Relaxed structures: Pd3In

In Pd3In, one In atom in 8 was replaced by Zn or Sn. All runs used one cell of 32 atoms, in which the atoms and the lattice relaxed.

Pd3In (Pm-3m), relaxed in HSE12s:
{"group": "Pm-3m", "cell": {"a": 4.0}, "sites": [["In", "1a", 0, 0, 0], ["Pd", "3c", 0, 0.5, 0.5]]}

Zn substituting for In in Pd3In (Pm-3m), 1 in 8, relaxed in r2SCAN:
{"group": "Pm-3m", "cell": {"a": 7.969}, "sites": [["In", "1b", 0.5, 0.5, 0.5], ["In", "3c", 0, 0.5, 0.5], ["In", "3d", 0, 0, 0.5], ["Pd", "12i", 0, 0.2467, 0.2467], ["Pd", "12j", 0.2491, 0.2491, 0.5], ["Zn", "1a", 0, 0, 0]]}

Zn substituting for In in Pd3In (Pm-3m), 1 in 8, relaxed in PBEsol:
{"group": "Pm-3m", "cell": {"a": 7.911}, "sites": [["In", "1b", 0.5, 0.5, 0.5], ["In", "3c", 0, 0.5, 0.5], ["In", "3d", 0, 0, 0.5], ["Pd", "12i", 0, 0.2466, 0.2466], ["Pd", "12j", 0.2491, 0.2491, 0.5], ["Zn", "1a", 0, 0, 0]]}

Zn substituting for In in Pd3In (Pm-3m), 1 in 8, relaxed in HSE12s:
{"group": "Pm-3m", "cell": {"a": 7.974}, "sites": [["In", "1b", 0.5, 0.5, 0.5], ["In", "3c", 0, 0.5, 0.5], ["In", "3d", 0, 0, 0.5], ["Pd", "12i", 0, 0.2477, 0.2477], ["Pd", "12j", 0.2494, 0.2494, 0.5], ["Zn", "1a", 0, 0, 0]]}

Zn substituting for In in Pd3In (Pm-3m), 1 in 8, relaxed in HSE06:
{"group": "Pm-3m", "cell": {"a": 7.98}, "sites": [["In", "1b", 0.5, 0.5, 0.5], ["In", "3c", 0, 0.5, 0.5], ["In", "3d", 0, 0, 0.5], ["Pd", "12i", 0, 0.2475, 0.2475], ["Pd", "12j", 0.2493, 0.2493, 0.5], ["Zn", "1a", 0, 0, 0]]}

Sn substituting for In in Pd3In (Pm-3m), 1 in 8, relaxed in r2SCAN:
{"group": "Pm-3m", "cell": {"a": 7.998}, "sites": [["In", "1b", 0.5, 0.5, 0.5], ["In", "3c", 0, 0.5, 0.5], ["In", "3d", 0, 0, 0.5], ["Pd", "12i", 0, 0.2493, 0.2493], ["Pd", "12j", 0.2498, 0.2498, 0.5], ["Sn", "1a", 0, 0, 0]]}

Sn substituting for In in Pd3In (Pm-3m), 1 in 8, relaxed in PBEsol:
{"group": "Pm-3m", "cell": {"a": 7.941}, "sites": [["In", "1b", 0.5, 0.5, 0.5], ["In", "3c", 0, 0.5, 0.5], ["In", "3d", 0, 0, 0.5], ["Pd", "12i", 0, 0.2494, 0.2494], ["Pd", "12j", 0.2498, 0.2498, 0.5], ["Sn", "1a", 0, 0, 0]]}

Sn substituting for In in Pd3In (Pm-3m), 1 in 8, relaxed in HSE12s:
{"group": "Pm-3m", "cell": {"a": 7.998}, "sites": [["In", "1b", 0.5, 0.5, 0.5], ["In", "3c", 0, 0.5, 0.5], ["In", "3d", 0, 0, 0.5], ["Pd", "12i", 0, 0.2489, 0.2489], ["Pd", "12j", 0.2497, 0.2497, 0.5], ["Sn", "1a", 0, 0, 0]]}

Sn substituting for In in Pd3In (Pm-3m), 1 in 8, relaxed in HSE06:
{"group": "Pm-3m", "cell": {"a": 8.005}, "sites": [["In", "1b", 0.5, 0.5, 0.5], ["In", "3c", 0, 0.5, 0.5], ["In", "3d", 0, 0, 0.5], ["Pd", "12i", 0, 0.2489, 0.2489], ["Pd", "12j", 0.2497, 0.2497, 0.5], ["Sn", "1a", 0, 0, 0]]}
